Trigonal PtSnO from first principles

PtSnO was modelled from HfZrO (P3m1) by replacing Zr by Sn, then replacing Hf by Pt.

How was it computed?
The geometry is from rVV10 (our DFT code, 420 eV cutoff) under symmetry constraints. Single-point runs followed with the hybrid HSE06 (our DFT code). Values from r2SCAN+rVV10 (our DFT code) follow a separate relaxation.

Computing times, on virtual CPUs of a shared Intel Xeon server
Method | k-points | One run
rVV10 (our DFT code) | 13×13×6 | 39 s on 1 CPU
r2SCAN+rVV10 (our DFT code) | 13×13×6 | 34 s on 1 CPU
HSE06 (our DFT code) | 11×11×5 | 2 min on 2 CPUs
RPA@r2SCAN (VASP) | n/a | not given
One run is the wall time to compute the 3-atom cell from scratch, at fixed geometry with those k-points, plus any analysis of its bands, orbitals and charges, which differs between methods. The RPA's time for a cell covers about twenty starts of its program, on the primitive cell and several k-meshes, which count as one run.

An atom moved by 1.1 Å as the cell relaxed, so its bonds may not be those that it was built with. A machine-learned potential finds that this structure, once disturbed, distorts and gains at least 147 meV per atom. HSE06 tends to make a metal's bands too wide and its moments too large, so a GGA is often nearer to measurement. The density of states is a broadened average over interpolated bands, and can be 20% or more from the value at the Fermi level itself. The geometry comes from the rVV10 functional, which tends to make lattice constants too large, by up to about 3%.

Where are the atoms?
The crystal is trigonal (P3m1). Its primitive cell in JSON:
{"lattice_angstrom": [[3.3057, 0.0, 0.0], [-1.6528, 2.8628, 0.0], [0.0, 0.0, 5.3916]], "species": ["O", "Sn", "Pt"], "fractional": [[0.6667, 0.3333, 0.6592], [0.3333, 0.6667, 0.4558], [0.0, 0.0, 0.1103]]}

What does the calculation predict?
Formation energy (eV/atom): rVV10 gives −0.551, r2SCAN+rVV10 gives −0.589
Volume per atom (Å³): rVV10 gives 17.01, r2SCAN+rVV10 gives 15.95
Density of states at E_F (states/eV per atom): rVV10 gives 0.37, HSE06 gives 0.21, r2SCAN+rVV10 gives 0.33
Highest phonon at Γ (cm⁻¹): rVV10 gives 362, r2SCAN+rVV10 gives 394

It has no band gap in rVV10. It has none in HSE06 either.

What is known of its stability?
At 0 K, rVV10 finds it unstable against strain. The RPA's numerical error is about 5 meV per atom in a crystal with a clear gap and 15 in one without, or at times three times that, so it doesn't resolve smaller differences. In RPA@r2SCAN (VASP), at the rVV10 geometry and so with some strain energy, this crystal's formation energy from the elements is −0.536 eV/atom.